Crystal record: CaMg4Sn3 (P4/mmm)

The starting structure is a calculated one from the Open Quantum Materials Database.

We optimised the atoms and lattice with plane-wave r2SCAN in our DFT code, keeping the symmetry. We then ran MS-PBEl (VASP) on the result. For comparison we relaxed it with PBEsol (our DFT code) and the machine-learned potential PET-MAD-S 1.6.

Computing times, on virtual CPUs of a shared AMD EPYC server
Method | k-points | One run
r2SCAN (our DFT code) | 8×8×4 | 61 s on 1 CPU
r2SCAN (VASP) | 8×8×4 | not given
PBEsol (our DFT code) | 8×8×4 | 33 s on 1 CPU
MS-PBEl (VASP) | 8×8×4 | not given
r2SCAN+SOC (our DFT code) | 8×8×4 | 1.9 min on 2 CPUs
HSE06 (our DFT code) | 8×8×4 | 49 s on 8 CPUs
HSE12s (our DFT code) | 8×8×4 | 42 s on 8 CPUs
PET-MAD-S 1.6 | n/a | under 1 s on 1 CPU
One run is the wall time to compute the 8-atom cell from scratch, at fixed geometry with those k-points, plus any analysis of its bands, orbitals and charges, which differs between methods.

MS-PBEl is a meta-GGA “made simple”, meant for molecules on metals. The density of states is a broadened average over interpolated bands, and can be 20% or more from the value at the Fermi level itself.

The crystal is tetragonal, P4/mmm (No. 123), with a = 4.730 Å, c = 9.496 Å. Its sites are Mg 4i (0, 1/2, 0.319); Ca 1a (0, 0, 0); Sn 1b (0, 0, 1/2), 2h (1/2, 1/2, 0.148).

At 0 K, the hybrid HSE12s in our DFT code finds it unstable against strain.

Property | Method and value
Formation energy (eV/atom) | r2SCAN gives −0.347, PBEsol gives −0.311, PET-MAD-S 1.6 gives −0.366
Bulk modulus (GPa) | PET-MAD-S 1.6 gives 42
Density of states within 0.4 eV of E_F (states/eV per atom) | r2SCAN gives 0.19, PBEsol gives 0.28, MS-PBEl gives 0.24